Relaxed structures: SrPd2Ge2

The amount of As in SrPd2Ge2 was varied, by putting it in place of one Ge atom in cells of 25 and 10 atoms. In each cell the atoms and the lattice relaxed.

SrPd2Ge2 (I4/mmm), relaxed in LDA (GPAW):
{"group": "I4/mmm", "cell": {"a": 4.322, "c": 10.106}, "sites": [["Ge", "4e", 0, 0, 0.3712], ["Pd", "4d", 0, 0.5, 0.25], ["Sr", "2a", 0, 0, 0]]}

As substituting for Ge in SrPd2Ge2 (I4/mmm), 10% As, relaxed in r2SCAN (VASP):
{"group": "I4", "cell": {"a": 9.849, "c": 10.267}, "sites": [["As", "2a", 0, 0, 0.5808], ["Ge", "2a", 0, 0, 0.8395], ["Ge", "8c", 0.0976, 0.7003, 0.327], ["Ge", "8c", 0.0997, 0.6994, 0.0693], ["Pd", "4b", 0, 0.5, 0.4488], ["Pd", "8c", 0.1011, 0.199, 0.4492], ["Pd", "8c", 0.1027, 0.2039, 0.9504], ["Sr", "2a", 0, 0, 0.199], ["Sr", "8c", 0.0996, 0.7021, 0.6999]]}

As substituting for Ge in SrPd2Ge2 (I4/mmm), 10% As, relaxed in PBEsol (VASP):
{"group": "I4", "cell": {"a": 9.759, "c": 10.205}, "sites": [["As", "2a", 0, 0, 0.5805], ["Ge", "2a", 0, 0, 0.8385], ["Ge", "8c", 0.0971, 0.7003, 0.3264], ["Ge", "8c", 0.1002, 0.6995, 0.0698], ["Pd", "4b", 0, 0.5, 0.449], ["Pd", "8c", 0.1008, 0.1975, 0.4498], ["Pd", "8c", 0.1024, 0.2043, 0.9501], ["Sr", "2a", 0, 0, 0.1985], ["Sr", "8c", 0.0997, 0.7017, 0.7001]]}

As substituting for Ge in SrPd2Ge2 (I4/mmm), 25% As, relaxed in r2SCAN (VASP):
10
Lattice="-2.2012 -2.2012 5.1262 2.2012 2.2012 5.1262 -4.4029 4.4029 0" pbc="T T T"
Sr 0 0 0.04
Ge -2.201 2.201 1.384
Ge 0 0 3.75
Sr -2.201 2.201 5.105
As 0 0 6.322
Pd -2.187 0.021 7.7
Pd -4.381 2.215 7.7
Pd -0.021 2.187 7.7
Pd -2.215 4.381 7.7
Ge -2.201 2.201 8.985

As substituting for Ge in SrPd2Ge2 (I4/mmm), 25% As, relaxed in PBEsol (VASP):
10
Lattice="-2.1834 -2.1834 5.093 2.1834 2.1834 5.093 -4.362 4.362 0" pbc="T T T"
Sr 0 0 0.036
Ge -2.181 2.181 1.365
Ge 0 0 3.729
Sr -2.181 2.181 5.072
As 0 0 6.301
Pd -2.161 0.022 7.646
Pd -4.34 2.201 7.646
Pd -0.022 2.161 7.646
Pd -2.201 4.34 7.646
Ge -2.181 2.181 8.935

As substituting for Ge in SrPd2Ge2 (I4/mmm), 25% As, relaxed in LDA (GPAW):
10
Lattice="-2.1627 -2.1627 5.0441 2.1627 2.1627 5.0441 -4.3215 4.3215 0" pbc="T T T"
Sr 0 0 0.036
Ge -2.161 2.161 1.353
Ge 0 0 3.689
Sr -2.161 2.161 5.024
As 0 0 6.236
Pd -2.143 0.023 7.574
Pd -0.023 2.143 7.574
Pd -4.298 2.178 7.574
Pd -2.178 4.298 7.574
Ge -2.161 2.161 8.85
